Relaxed structures: Li4Zn4As3P

The amount of Ga in Li4Zn4As3P was varied, by putting it in place of one Zn atom in cells of 48, 24 and 12 atoms. In each cell the atoms and the lattice relaxed.

Ga substituting for Zn in Li4Zn4As3P (P-43m), 6.25% Ga, spin-polarized, relaxed in PBE (VASP):
{"group": "R3m", "cell": {"a": 16.768, "c": 10.309}, "sites": [["As", "9b", 0.0837, 0.1674, 0.916], ["As", "9b", 0.1695, 0.0847, 0.5858], ["As", "18c", 0.0836, 0.4168, 0.9167], ["Ga", "3a", 0, 0, 0.4949], ["Li", "3a", 0, 0, 0.9942], ["Li", "9b", 0.0038, 0.5019, 0.0055], ["Li", "9b", 0.0849, 0.1698, 0.6673], ["Li", "9b", 0.1646, 0.0823, 0.3316], ["Li", "18c", 0.0841, 0.4157, 0.6662], ["P", "3a", 0, 0, 0.2402], ["P", "9b", 0.0001, 0.5001, 0.2509], ["Zn", "9b", 0.082, 0.1641, 0.1655], ["Zn", "9b", 0.1667, 0.3334, 0.8291], ["Zn", "9b", 0.1704, 0.0852, 0.8363], ["Zn", "18c", 0.0029, 0.2523, 0.5015]]}

Ga substituting for Zn in Li4Zn4As3P (P-43m), 12.5% Ga, relaxed in PBE (VASP):
{"group": "R3m", "cell": {"a": 8.417, "c": 20.644}, "sites": [["As", "9b", 0.0006, 0.5003, 0.4999], ["As", "9b", 0.0024, 0.5012, 0.0002], ["Ga", "3a", 0, 0, 0.6233], ["Li", "3a", 0, 0, 0.3771], ["Li", "3a", 0, 0, 0.8762], ["Li", "9b", 0.167, 0.334, 0.2071], ["Li", "9b", 0.1702, 0.3403, 0.7087], ["P", "3a", 0, 0, 0.4993], ["P", "3a", 0, 0, 0.9998], ["Zn", "3a", 0, 0, 0.1232], ["Zn", "9b", 0.0047, 0.5023, 0.126], ["Zn", "9b", 0.0073, 0.5036, 0.6252]]}

Ga substituting for Zn in Li4Zn4As3P (P-43m), 25% Ga, relaxed in PBE (VASP) (doubtful):
{"group": "R3m", "cell": {"a": 8.383, "c": 10.623}, "sites": [["As", "9b", 0.1671, 0.3342, 0.8368], ["Ga", "3a", 0, 0, 0.7429], ["Li", "3a", 0, 0, 0.2484], ["Li", "9b", 0.0101, 0.505, 0.2534], ["P", "3a", 0, 0, 0.489], ["Zn", "9b", 0.1712, 0.3424, 0.083]]}
